Hg5SSe3Te (R3m)

This crystal was built from Zn5SSe3Te (R3m; itself made from ZnSe by substitution) by replacing Zn by Hg.

r2SCAN: meta-GGA DFT (our DFT code), gave the structure
PBEsol: plane-wave DFT (our DFT code), relaxed for itself

Computing times, on virtual CPUs of a shared AMD EPYC server
Method | k-points | One run
r2SCAN (our DFT code) | 7×7×7 | 2.1 min on 2 CPUs
PBEsol (our DFT code) | 7×7×7 | 2.4 min on 1 CPU
r2SCAN+rVV10 (our DFT code) | 7×7×7 | 2.3 min on 2 CPUs
B1WC (VASP) | 4×4×4 | not given
HSE06 (VASP) | 4×4×4 | not given
One run is the wall time to compute the 10-atom cell from scratch, at fixed geometry with those k-points, plus any analysis of its bands, orbitals and charges, which differs between methods.

The formation energy's elemental references include the S8 molecule. For the thermal conductivity, force constants were fitted to randomly displaced supercells, with k-meshes of their own, for the phonons' Boltzmann equation with three-phonon, four-phonon and isotope scattering. The crystal is perfect, ordered and at its 0 K volume, and conduction and scattering by electrons are left out. With PBEsol, half of about 90 measured crystals came within a fifth and nine in ten within a factor of 1.7, not counting the softest and most anharmonic, for which no value is given. Heat that tunnels between modes is added, by Wigner's formula. Where a gap was too narrow for Born charges, long-range dipole forces are left out, which in tests changed a value by up to about 10%. Where vibrations are sensitive to thermal motion, as here, PBEsol has typically come out a sixth too low. A random alloy can conduct several times less than an ordered one, and tens of times less if its masses differ widely.

Formation energy (eV/atom): r2SCAN gives −0.221, PBEsol gives −0.178
Volume per atom (Å³): r2SCAN gives 29.97, PBEsol gives 29.20
Mean lattice thermal conductivity at 300 K (W/(m K)): PBEsol gives 0.63
Bulk modulus (GPa): PBEsol gives 50

It has no band gap in r2SCAN.

At 0 K, r2SCAN finds no imaginary vibration at the zone centre.

The crystal is trigonal (R3m). Its primitive cell in extended XYZ format, in Å:
10
Lattice="-2.1946 3.8012 0 2.1946 3.8012 0 -2.1946 -1.2671 -17.9606" pbc="T T T"
S -2.195 3.801 -7.929
Hg -2.195 3.801 -0.092
Hg 0 5.068 -3.647
Hg 0 2.534 -7.21
Hg -2.195 3.801 -10.473
Hg -2.195 1.267 -14.472
Se 0 5.068 -0.971
Se 0 2.534 -4.527
Se 0 2.534 -15.371
Te -2.195 1.267 -11.64